Relaxed structures: Ga2SeS

One point defect at a time was put into a sheet of Ga2SeS: Se-on-S antisite; Ga vacancy (next to 1 Ga and 3 Se); Ga-on-Se antisite. The perfect cell has 36 atoms. Its lattice was held, and the atoms relaxed.

A neutral Se-on-S antisite in a sheet of Ga2SeS, 36-atom cell, relaxed in PBE (GPAW):
36
Lattice="11.1932 0 0 -5.5966 9.6936 0 0 0 17.737" pbc="T T F"
Se 0 2.154 6.512
Se 3.728 2.154 6.485
Se 7.465 2.154 6.485
Se -1.864 5.383 6.485
Se 1.864 5.383 6.485
Se 5.597 5.385 6.488
Se -3.732 8.619 6.485
Se 0 8.617 6.475
Se 3.732 8.619 6.485
Ga 1.873 1.073 7.717
Ga 5.597 1.075 7.699
Ga 9.321 1.073 7.717
Ga 0 4.316 7.717
Ga 3.73 4.307 7.705
Ga 7.464 4.307 7.705
Ga -1.864 7.541 7.699
Ga 1.864 7.541 7.699
Ga 5.597 7.541 7.705
Ga 1.897 1.059 10.194
Ga 5.597 1.076 10.175
Ga 9.296 1.059 10.194
Ga 0 4.345 10.194
Ga 3.731 4.308 10.182
Ga 7.462 4.308 10.182
Ga -1.864 7.54 10.175
Ga 1.864 7.54 10.175
Ga 5.597 7.539 10.182
S 3.75 2.154 11.239
S 7.444 2.154 11.239
S -1.875 5.401 11.239
S 1.875 5.401 11.239
S 5.597 5.385 11.233
S -3.722 8.6 11.239
S 0 8.617 11.229
S 3.722 8.6 11.239
Se 0 2.154 11.404

A neutral Ga vacancy (next to 1 Ga and 3 Se) in a sheet of Ga2SeS, 36-atom cell, spin-polarized, relaxed in PBE (GPAW):
35
Lattice="11.1932 0 0 -5.5966 9.6936 0 0 0 17.737" pbc="T T F"
Se 3.823 2.169 6.399
Se 5.669 5.339 6.402
Se -3.703 8.522 6.399
Se 0.048 8.584 6.41
Se 7.695 2.123 6.538
Se -1.726 5.192 6.538
Se 1.847 5.332 6.519
Se 3.764 8.652 6.519
Ga 5.642 1.084 7.567
Ga 3.783 4.262 7.62
Ga -1.853 7.49 7.567
Ga 5.659 7.51 7.62
Se 0.695 1.748 7.686
Ga 7.493 4.285 7.712
Ga 1.873 7.53 7.693
Ga 9.427 0.998 7.928
Ga 0.114 4.255 7.928
Ga 5.517 1.085 10.041
Ga -1.917 7.597 10.041
Ga 1.504 1.281 10.066
Ga 3.666 4.4 10.09
Ga 5.48 7.543 10.09
Ga 7.377 4.352 10.192
Ga 1.8 7.572 10.178
Ga 9.158 1.102 10.371
Ga -0.111 4.435 10.371
S 3.523 2.161 10.943
S -3.846 8.786 10.943
S 5.516 5.427 11.228
S -0.095 8.666 11.171
S 7.26 2.207 11.284
S -2.017 5.527 11.284
S 1.852 5.451 11.288
S 3.663 8.588 11.288
S -0.181 2.254 11.403

A neutral Ga-on-Se antisite in a sheet of Ga2SeS, 36-atom cell, spin-polarized, relaxed in PBE (GPAW):
36
Lattice="11.1932 0 0 -5.5966 9.6936 0 0 0 17.737" pbc="T T F"
Se 3.771 2.162 6.416
Se 7.422 2.162 6.416
Se -1.893 5.416 6.416
Se 1.893 5.416 6.416
Se -3.718 8.578 6.416
Se 3.718 8.578 6.416
Se 5.597 5.385 6.522
Se 0 8.617 6.509
Ga 0 2.154 7.212
Ga 2.055 0.968 7.697
Ga 9.138 0.968 7.697
Ga 5.597 1.096 7.7
Ga 3.701 4.291 7.69
Ga 7.492 4.291 7.69
Ga 0 4.527 7.697
Ga -1.882 7.53 7.7
Ga 1.882 7.53 7.7
Ga 5.597 7.574 7.69
Ga 1.954 1.026 10.179
Ga 9.239 1.026 10.179
Ga 5.597 1.101 10.185
Ga 3.712 4.297 10.174
Ga 7.482 4.297 10.174
Ga 0 4.41 10.179
Ga -1.886 7.528 10.185
Ga 1.886 7.528 10.185
Ga 5.597 7.562 10.174
S 0 2.154 11.061
S 5.597 5.385 11.176
S 0 8.617 11.197
S 3.753 2.171 11.275
S 7.44 2.171 11.275
S -1.891 5.396 11.275
S 1.891 5.396 11.275
S -3.734 8.589 11.275
S 3.734 8.589 11.275
